Relaxed structures: In5Al3As8

In In5Al3As8, one Al atom in 9 (site 1 of 3) was replaced by Si or Sn. All runs used one cell of 48 atoms, in which the atoms and the lattice relaxed.

In5Al3As8 (R3m), relaxed in r2SCAN:
{"group": "R3m", "cell": {"a": 4.201, "c": 82.508}, "sites": [["Al", "3a", 0, 0, 0.0943], ["Al", "3a", 0, 0, 0.8431], ["Al", "3a", 0, 0, 0.9687], ["As", "3a", 0, 0, 0.124], ["As", "3a", 0, 0, 0.2495], ["As", "3a", 0, 0, 0.3751], ["As", "3a", 0, 0, 0.501], ["As", "3a", 0, 0, 0.6265], ["As", "3a", 0, 0, 0.7521], ["As", "3a", 0, 0, 0.8728], ["As", "3a", 0, 0, 0.9984], ["In", "3a", 0, 0, 0.2177], ["In", "3a", 0, 0, 0.3433], ["In", "3a", 0, 0, 0.4689], ["In", "3a", 0, 0, 0.5944], ["In", "3a", 0, 0, 0.72]]}

In5Al3As8 (started in R3m), relaxed in PBEsol (doubtful: it relaxed to a cell whose proportions differ from the given one's by over 8%):
{"group": "Cm", "cell": {"a": 7.261, "b": 4.192, "c": 27.514, "beta": 95.05}, "sites": [["Al", "2a", 0.0942, 0, 0.2827], ["Al", "2a", 0.3431, 0.5, 0.5292], ["Al", "2a", 0.4687, 0.5, 0.906], ["As", "2a", 0.001, 0.5, 0.5029], ["As", "2a", 0.124, 0, 0.372], ["As", "2a", 0.1265, 0.5, 0.8797], ["As", "2a", 0.2496, 0, 0.7487], ["As", "2a", 0.2521, 0.5, 0.2564], ["As", "2a", 0.3728, 0.5, 0.6185], ["As", "2a", 0.3752, 0, 0.1254], ["As", "2a", 0.4984, 0.5, 0.9953], ["In", "2a", 0.0945, 0.5, 0.7833], ["In", "2a", 0.2177, 0, 0.6531], ["In", "2a", 0.2201, 0.5, 0.1601], ["In", "2a", 0.3433, 0, 0.0299], ["In", "2a", 0.4689, 0, 0.4067]]}

In5Al3As8 (R3m), relaxed in HSE06:
{"group": "R3m", "cell": {"a": 4.204, "c": 82.502}, "sites": [["Al", "3a", 0, 0, 0.0943], ["Al", "3a", 0, 0, 0.8431], ["Al", "3a", 0, 0, 0.9687], ["As", "3a", 0, 0, 0.124], ["As", "3a", 0, 0, 0.2496], ["As", "3a", 0, 0, 0.3751], ["As", "3a", 0, 0, 0.501], ["As", "3a", 0, 0, 0.6265], ["As", "3a", 0, 0, 0.7521], ["As", "3a", 0, 0, 0.8729], ["As", "3a", 0, 0, 0.9984], ["In", "3a", 0, 0, 0.2177], ["In", "3a", 0, 0, 0.3433], ["In", "3a", 0, 0, 0.4689], ["In", "3a", 0, 0, 0.5944], ["In", "3a", 0, 0, 0.72]]}

In5Al3As8 (R3m), relaxed in PBE0-1/3:
{"group": "R3m", "cell": {"a": 4.187, "c": 82.177}, "sites": [["Al", "3a", 0, 0, 0.0313], ["Al", "3a", 0, 0, 0.1568], ["Al", "3a", 0, 0, 0.9057], ["As", "3a", 0, 0, 0.0015], ["As", "3a", 0, 0, 0.1271], ["As", "3a", 0, 0, 0.2479], ["As", "3a", 0, 0, 0.3735], ["As", "3a", 0, 0, 0.4991], ["As", "3a", 0, 0, 0.6249], ["As", "3a", 0, 0, 0.7504], ["As", "3a", 0, 0, 0.876], ["In", "3a", 0, 0, 0.28], ["In", "3a", 0, 0, 0.4056], ["In", "3a", 0, 0, 0.5311], ["In", "3a", 0, 0, 0.6567], ["In", "3a", 0, 0, 0.7823]]}

Si substituting for Al (site 1 of 3) in In5Al3As8 (R3m), 1 in 9, spin-polarized, relaxed in r2SCAN:
48
Lattice="0.0004 -7.2895 -0.0007 -6.3135 3.6451 0.0014 2.1091 -1.2177 -27.4484" pbc="T T T"
In -4.204 -2.431 -26.62
In 0.004 -2.433 -26.621
In -2.099 1.212 -26.621
As -4.206 -2.425 -23.984
As -0.002 -2.435 -23.985
As -2.096 1.21 -23.985
In -2.109 -3.651 -23.041
In -4.205 0.007 -23.04
In 0.01 -0.006 -23.041
As -2.095 -3.645 -20.378
As -4.204 -0.008 -20.378
As -0.003 0.002 -20.379
Al 0.003 -4.861 -19.659
Al -2.102 -1.217 -19.659
Si -4.206 2.428 -19.734
As -4.205 2.428 -17.335
As 0.004 -4.862 -17.23
As -2.101 -1.217 -17.229
In -4.205 -2.436 -16.306
In 0.008 -2.43 -16.307
In -2.105 1.215 -16.307
As -4.207 -2.441 -13.658
As 0.011 -2.426 -13.659
As -2.111 1.219 -13.659
Al -2.099 -3.645 -12.929
Al -4.206 -0.004 -12.928
Al 0 0 -12.929
As -2.099 -3.644 -10.484
As -4.206 -0.005 -10.483
As -0.001 0.001 -10.483
In 0.003 -4.861 -9.527
In -2.102 -1.216 -9.526
In -4.207 2.429 -9.536
As 0.001 -4.86 -6.899
As -2.104 -1.215 -6.898
As -4.208 2.43 -6.905
In -4.208 -2.432 -5.949
In 0.002 -2.429 -5.95
In -2.105 1.215 -5.949
As -4.208 -2.43 -3.296
As 0.001 -2.43 -3.297
As -2.104 1.215 -3.296
Al -2.104 -3.645 -2.572
Al -4.208 0 -2.571
Al 0 0 -2.571
As -2.104 -3.645 -0.121
As -4.209 0 -0.12
As 0 0 -0.118

Si substituting for Al (site 1 of 3) in In5Al3As8 (R3m), 1 in 9, spin-polarized, relaxed in PBEsol (doubtful: it relaxed to a cell whose proportions differ from the given one's by over 8%):
48
Lattice="0.0008 -7.2698 -0.0011 -6.2971 3.6356 0.0023 2.1064 -1.2162 -27.3616" pbc="T T T"
In -4.19 -2.425 -26.535
In 0.006 -2.429 -26.536
In -2.09 1.207 -26.537
As -4.193 -2.415 -23.908
As -0.004 -2.431 -23.909
As -2.086 1.204 -23.909
In -2.106 -3.645 -22.97
In -4.193 0.012 -22.969
In 0.016 -0.009 -22.969
As -2.105 -3.647 -20.315
As -4.19 0.012 -20.314
As 0.017 -0.01 -20.316
Si -4.194 2.421 -19.663
Al 0.006 -4.849 -19.605
Al -2.094 -1.215 -19.604
As -4.192 2.42 -17.27
As 0.007 -4.85 -17.176
As -2.093 -1.215 -17.175
In -4.191 -2.43 -16.251
In 0.009 -2.425 -16.253
In -2.096 1.21 -16.252
As -4.194 -2.436 -13.614
As 0.013 -2.42 -13.615
As -2.105 1.215 -13.614
Al -2.092 -3.635 -12.892
Al -4.194 -0.005 -12.891
Al 0 0 -12.892
As -2.091 -3.635 -10.446
As -4.194 -0.006 -10.445
As 0 0 -10.446
In 0.004 -4.849 -9.495
In -2.095 -1.214 -9.493
In -4.194 2.422 -9.505
As 0.001 -4.847 -6.875
As -2.098 -1.212 -6.874
As -4.197 2.423 -6.882
In -4.197 -2.426 -5.93
In 0.003 -2.422 -5.931
In -2.099 1.212 -5.93
As -4.197 -2.424 -3.287
As 0.001 -2.423 -3.288
As -2.099 1.212 -3.287
Al -2.098 -3.635 -2.57
Al -4.197 0 -2.569
Al 0 0 -2.567
As -2.098 -3.634 -0.119
As -4.198 0 -0.118
As -0.001 0 -0.113

Sn substituting for Al (site 1 of 3) in In5Al3As8 (R3m), 1 in 9, spin-polarized, relaxed in r2SCAN:
48
Lattice="-0.0001 -7.3236 -0.0003 -6.3423 3.6617 0.0006 2.1161 -1.2217 -27.5377" pbc="T T T"
In -4.226 -2.451 -26.748
In 0.009 -2.438 -26.749
In -2.12 1.224 -26.748
As -4.227 -2.468 -24.11
As 0.024 -2.429 -24.111
As -2.136 1.233 -24.11
In -2.083 -3.646 -23.18
In -4.227 -0.035 -23.179
In -0.028 0.016 -23.18
As -1.916 -3.549 -20.529
As -4.227 -0.228 -20.529
As -0.196 0.113 -20.53
Sn -4.227 2.441 -19.86
Al 0.002 -4.883 -19.715
Al -2.113 -1.222 -19.714
As 0.002 -4.883 -17.267
As -2.112 -1.222 -17.267
As -4.227 2.44 -17.202
In -0.016 -2.452 -16.3
In -4.226 -2.422 -16.3
In -2.095 1.21 -16.3
As -0.001 -2.443 -13.65
As -2.111 1.219 -13.65
As -4.227 -2.44 -13.65
Al -2.114 -3.663 -12.928
Al -4.227 0 -12.928
Al 0.002 -0.001 -12.929
As -2.114 -3.663 -10.48
As -4.227 0 -10.48
As 0.002 -0.001 -10.481
In 0.001 -4.883 -9.542
In -2.113 -1.221 -9.542
In -4.227 2.441 -9.539
As 0 -4.884 -6.91
As -2.113 -1.22 -6.91
As -4.229 2.442 -6.908
In -4.226 -2.44 -5.97
In 0 -2.443 -5.97
In -2.115 1.221 -5.97
As -4.226 -2.44 -3.315
As 0 -2.443 -3.316
As -2.115 1.221 -3.316
Al -2.114 -3.662 -2.594
Al -4.228 0 -2.593
Al 0 0 -2.608
As 0 0 -0.16
As -2.114 -3.662 -0.138
As -4.228 0 -0.138

Sn substituting for Al (site 1 of 3) in In5Al3As8 (R3m), 1 in 9, spin-polarized, relaxed in PBEsol (doubtful: it relaxed to a cell whose proportions differ from the given one's by over 8%):
48
Lattice="0.0001 -7.3034 -0.0006 -6.3251 3.6518 0.0012 2.1124 -1.2196 -27.455" pbc="T T T"
In -4.213 -2.445 -26.67
In 0.011 -2.433 -26.67
In -2.112 1.219 -26.67
As -4.214 -2.46 -24.041
As 0.024 -2.424 -24.041
As -2.127 1.228 -24.041
In -2.079 -3.638 -23.115
In -4.214 -0.032 -23.114
In -0.024 0.014 -23.115
As -1.923 -3.549 -20.473
As -4.213 -0.212 -20.472
As -0.181 0.105 -20.474
Sn -4.215 2.434 -19.791
Al 0.003 -4.87 -19.658
Al -2.106 -1.219 -19.657
As 0.004 -4.871 -17.211
As -2.105 -1.219 -17.211
As -4.214 2.433 -17.139
In -4.213 -2.415 -16.245
In -0.015 -2.447 -16.246
In -2.087 1.205 -16.246
As -4.214 -2.433 -13.605
As 0 -2.437 -13.606
As -2.104 1.215 -13.605
Al -2.107 -3.654 -12.891
Al -4.214 0 -12.89
Al 0.004 -0.002 -12.892
As -2.107 -3.653 -10.444
As -4.214 0 -10.443
As 0.003 -0.002 -10.444
In 0.002 -4.87 -9.511
In -2.106 -1.218 -9.51
In -4.215 2.433 -9.506
As 0 -4.87 -6.888
As -2.107 -1.217 -6.888
As -4.218 2.435 -6.884
In -4.215 -2.433 -5.952
In 0 -2.437 -5.952
In -2.109 1.218 -5.952
As -4.214 -2.433 -3.307
As 0 -2.437 -3.307
As -2.11 1.218 -3.307
Al -2.108 -3.652 -2.592
Al -4.216 0 -2.592
Al 0.001 0 -2.608
As -0.001 0 -0.159
As -2.109 -3.652 -0.137
As -4.217 0 -0.137
